Trigonal MoAu5 from first principles

MoAu5 was modelled from Mo (Im-3m) by replacing 83.3% of the Mo by Au in an ordered pattern.

PBE: plane-wave DFT (VASP), gave the structure

Computing times, on virtual CPUs of a shared server
Method | k-points | One run
PBE (VASP) | 14×14×10 | 4.2 min on 2 CPUs
One run is the wall time to compute the 6-atom cell from scratch, at fixed geometry with those k-points, plus any analysis of its bands, orbitals and charges, which differs between methods.

A machine-learned potential finds that this structure, once disturbed, distorts and gains at least 57 meV per atom. The plasma energy is the unscreened one, from the bands' slopes on the Fermi surface, which was sampled on a fine grid of its own, and not on the k-mesh. It is not the plasmon's energy, which is shifted by transitions between bands. Among metals that have been measured, Drude fits to optical data mostly come within 10% of such values for simple and noble metals. They are up to about 40% lower for transition metals and their compounds, and lower still for strongly correlated ones. The mean over directions is a root mean square, and can be far from the value in any one direction: here the values in the basal plane and along c differ by a factor of up to 2.0. Spin-orbit coupling can matter with Au: in tests on metals with 5d elements, it lowered the plasma energy by 5% typically and 17% at most. The product ρλ of resistivity and mean free path follows from the Fermi surface alone, which was sampled on a fine grid of its own, and not on the k-mesh. It assumes one mean free path λ for all electrons, and gives neither ρ nor λ by itself. The smaller it is, the less resistivity a thin film's or wire's surfaces add. As a guide to real films it is rough: among metals that have been measured, fits to resistivity against thickness match it for some, and are larger for most, at times tenfold. The mean over directions is a harmonic one, and can be far from the value in any one direction: here the values in the basal plane and along c differ by a factor of up to 3.0. Spin-orbit coupling can matter with Au: in tests on W and Pt, it raised ρλ by 10 to 25%.

The crystal is trigonal (P-3m1). Its primitive cell in extended XYZ format, in Å:
6
Lattice="3.2828 3.2828 0 0 3.2828 3.2828 3.2669 -3.2669 3.2669" pbc="T T T"
Au 0.015 -0.015 0.015
Au 1.684 -1.684 1.684
Au 1.589 1.694 1.589
Au 3.257 0.025 3.257
Au 3.277 3.288 3.277
Mo 4.911 1.655 4.911

Formation energy (eV/atom): PBE gives 0.282
Volume per atom (Å³): PBE gives 17.60
Drude plasma energy (mean over directions), in eV: PBE gives 3.37
Resistivity times mean free path, ρλ (mean over directions), in 10⁻¹⁶ Ω m²: PBE gives 13.81

It has no band gap in PBE, and the states at the Fermi level are mainly Mo d and Au d.

In PBE it is unstable against its elements.